Relaxed structures: PtSiCSn

Hydrostatic pressure was applied to PtSiCSn. The atoms and the lattice relaxed at each pressure.

PtSiCSn (R3m), relaxed in LDA (GPAW):
{"group": "R3m", "cell": {"a": 3.085, "c": 21.515}, "sites": [["C", "3a", 0, 0, 0.9951], ["Pt", "3a", 0, 0, 0.5245], ["Si", "3a", 0, 0, 0.6333], ["Sn", "3a", 0, 0, 0.0971]]}

PtSiCSn (R3m), relaxed in r2SCAN+rVV10 (VASP):
{"group": "R3m", "cell": {"a": 3.106, "c": 21.787}, "sites": [["C", "3a", 0, 0, 0.0057], ["Pt", "3a", 0, 0, 0.4746], ["Si", "3a", 0, 0, 0.3667], ["Sn", "3a", 0, 0, 0.9031]]}

PtSiCSn (R3m), relaxed in optB88-vdW (CP2K):
{"group": "R3m", "cell": {"a": 3.135, "c": 22.424}, "sites": [["C", "3a", 0, 0, 0.0076], ["Pt", "3a", 0, 0, 0.4723], ["Si", "3a", 0, 0, 0.3666], ["Sn", "3a", 0, 0, 0.9035]]}

PtSiCSn (R3m), at 4 GPa, relaxed in rev-vdW-DF2 (VASP):
{"group": "R3m", "cell": {"a": 3.087, "c": 21.825}, "sites": [["C", "3a", 0, 0, 0.9943], ["Pt", "3a", 0, 0, 0.5259], ["Si", "3a", 0, 0, 0.6333], ["Sn", "3a", 0, 0, 0.0965]]}

PtSiCSn (R3m), at 4 GPa, relaxed in LDA (GPAW):
{"group": "R3m", "cell": {"a": 3.056, "c": 21.418}, "sites": [["C", "3a", 0, 0, 0.9954], ["Pt", "3a", 0, 0, 0.5247], ["Si", "3a", 0, 0, 0.6332], ["Sn", "3a", 0, 0, 0.0968]]}

PtSiCSn (R3m), at 4 GPa, relaxed in r2SCAN+rVV10 (VASP):
{"group": "R3m", "cell": {"a": 3.077, "c": 21.674}, "sites": [["C", "3a", 0, 0, 0.9946], ["Pt", "3a", 0, 0, 0.5255], ["Si", "3a", 0, 0, 0.6333], ["Sn", "3a", 0, 0, 0.0966]]}

PtSiCSn (R3m), at 8 GPa, relaxed in rev-vdW-DF2 (VASP):
{"group": "R3m", "cell": {"a": 3.059, "c": 21.707}, "sites": [["C", "3a", 0, 0, 0.9946], ["Pt", "3a", 0, 0, 0.5259], ["Si", "3a", 0, 0, 0.6333], ["Sn", "3a", 0, 0, 0.0962]]}

PtSiCSn (R3m), at 8 GPa, relaxed in LDA (GPAW):
{"group": "R3m", "cell": {"a": 3.03, "c": 21.328}, "sites": [["C", "3a", 0, 0, 0.0045], ["Pt", "3a", 0, 0, 0.4751], ["Si", "3a", 0, 0, 0.3669], ["Sn", "3a", 0, 0, 0.9035]]}

PtSiCSn (R3m), at 8 GPa, relaxed in r2SCAN+rVV10 (VASP):
{"group": "R3m", "cell": {"a": 3.051, "c": 21.573}, "sites": [["C", "3a", 0, 0, 0.0052], ["Pt", "3a", 0, 0, 0.4744], ["Si", "3a", 0, 0, 0.3667], ["Sn", "3a", 0, 0, 0.9037]]}

PtSiCSn (R3m), at 16 GPa, relaxed in rev-vdW-DF2 (VASP):
{"group": "R3m", "cell": {"a": 3.012, "c": 21.506}, "sites": [["C", "3a", 0, 0, 0.005], ["Pt", "3a", 0, 0, 0.4739], ["Si", "3a", 0, 0, 0.3668], ["Sn", "3a", 0, 0, 0.9042]]}

PtSiCSn (R3m), at 16 GPa, relaxed in LDA (GPAW):
{"group": "R3m", "cell": {"a": 2.985, "c": 21.17}, "sites": [["C", "3a", 0, 0, 0.9959], ["Pt", "3a", 0, 0, 0.5251], ["Si", "3a", 0, 0, 0.633], ["Sn", "3a", 0, 0, 0.096]]}

PtSiCSn (R3m), at 16 GPa, relaxed in r2SCAN+rVV10 (VASP):
{"group": "R3m", "cell": {"a": 3.005, "c": 21.394}, "sites": [["C", "3a", 0, 0, 0.0049], ["Pt", "3a", 0, 0, 0.4742], ["Si", "3a", 0, 0, 0.3668], ["Sn", "3a", 0, 0, 0.9041]]}

PtSiCSn (R3m), at 16 GPa, relaxed in optB88-vdW (CP2K):
{"group": "R3m", "cell": {"a": 3.026, "c": 21.798}, "sites": [["C", "3a", 0, 0, 0.994], ["Pt", "3a", 0, 0, 0.5273], ["Si", "3a", 0, 0, 0.6333], ["Sn", "3a", 0, 0, 0.0954]]}
